Crystal record: Cu6SnPb (Pmm2)

This crystal was derived from Cu6SnSi (Pmm2; itself made from Cu6SnGe by substitution) by replacing Si by Pb.

Method
PBEsol: plane-wave DFT (VASP), gave the structure
PET-MAD-S 1.6: machine-learned potential, relaxed for itself

Computing times, on virtual CPUs of a shared server
Method | k-points | One run
PBEsol (VASP) | 9×7×8 | 3.4 min on 2 CPUs
r2SCAN (VASP) | 9×7×8 | 5.8 min on 6 CPUs
PET-MAD-S 1.6 | n/a | under 1 s on 1 CPU
One run is the wall time to compute the 8-atom cell from scratch, at fixed geometry with those k-points, plus any analysis of its bands, orbitals and charges, which differs between methods.

The density of states is a broadened average over interpolated bands, and can be 20% or more from the value at the Fermi level itself.

Properties
Formation energy (eV/atom): PBEsol gives 0.078, PET-MAD-S 1.6 gives 0.105
Volume per atom (Å³): PBEsol gives 14.44, PET-MAD-S 1.6 gives 14.67
Bulk modulus (GPa): PET-MAD-S 1.6 gives 97
Density of states at E_F (states/eV per atom): PBEsol gives 0.27

It has no band gap in PBEsol. Local-orbital optB88-vdW in the program CP2K disagrees on the volume per atom, giving 16.28 Å³.

Stability
At 0 K, PET-MAD-S 1.6 finds it unstable, with imaginary vibration in a supercell of 64 atoms (down to 30i cm⁻¹). In PBEsol it is unstable against its elements.

Structure
The crystal is orthorhombic (Pmm2). Its primitive cell in fractional coordinates:
a, b, c = 4.237, 5.529, 4.931 Å; α, β, γ = 90°, 90°, 90°
Pb 0.5 0.5 0.6491
Cu 0.5 0.7563 0.1523
Cu 0 0.2301 0.8581
Cu 0 0.7699 0.8581
Cu 0.5 0.2437 0.1523
Cu 0 0.5 0.2619
Cu 0.5 0 0.7088
Sn 0 0 0.3594